Rb2CdFCl3 (Immm)

The starting structure is a calculated one from the Alexandria database (agm004759972).

We optimised the atoms and lattice with plane-wave r2SCAN, keeping the symmetry. For comparison we relaxed it with the hybrid HSE06, PBEsol and the machine-learned potential SevenNet-l3i5.

Computing times, on virtual CPUs of a shared AMD EPYC server
Method | k-points | One run
r2SCAN | 6×6×6 | 46 s on 1 CPU
PBEsol | 6×6×6 | 30 s on 1 CPU
r2SCAN+D3(BJ) | 6×6×6 | 50 s on 1 CPU
DD-r2SCANH | 3×3×3 | 89 s on 1 CPU
HSE06 | 4×4×4 | 85 s on 2 CPUs
SevenNet-l3i5 | n/a | under 1 s on 1 CPU
One run is the wall time to compute the 7-atom cell from scratch, at fixed geometry with those k-points, plus any analysis of its bands, orbitals and charges, which differs between methods. One run of DD-r2SCANH leaves out the run for its permittivity. Semilocal runs correct the energies, forces and stresses of HSE06 for a coarse k-mesh, and a single run's time leaves them out.

The HSE06 k-mesh is coarse, which can put its gap about 0.05 eV off.

Property | r2SCAN | HSE06 | PBEsol | SevenNet-l3i5
Band gap (eV) | 4.16 | 4.90 | 3.41 | n/a
Formation energy (eV/atom) | −2.127 | −1.969 | −1.876 | −1.883
Volume per atom (Å³) | 27.60 | 28.18 | 27.01 | 29.13
Bulk modulus (GPa) | n/a | 25 | 26 | 21
Harmonic-mean electron mass (m_e) | 0.477 | 0.456 | 0.459 | n/a
Harmonic-mean hole mass (m_e) | n/a | n/a | 1.05 | n/a
Mean electronic permittivity | 2.57 | n/a | 2.79 | n/a
Shear modulus (GPa) | n/a | 10 | 10 | 9
Debye temperature from elasticity (K) | n/a | 189 | 188 | 179

In r2SCAN the gap is indirect; the valence edge is mainly Cl p; the conduction edge is mainly Cd s and Rb s. The hybrid DD-r2SCANH in a DFT program disagrees on the band gap, giving 7.17 eV.

At 0 K, r2SCAN finds a vibration that is very soft or unstable, though HSE06 finds no imaginary vibration at the zone centre.

Orthorhombic, Immm (No. 71), with a = 4.448 Å, b = 5.212 Å, c = 16.671 Å
F 2b (1/2, 0, 0)
Cl 2d (0, 1/2, 0), 4i (0, 0, 0.1585)
Rb 4i (0, 0, 0.3563)
Cd 2a (0, 0, 0)

Rb has 7 Cl at 3.27 to 3.43 Å; Cd has 4 Cl at 2.61 to 2.64 and 2 F at 2.22 Å.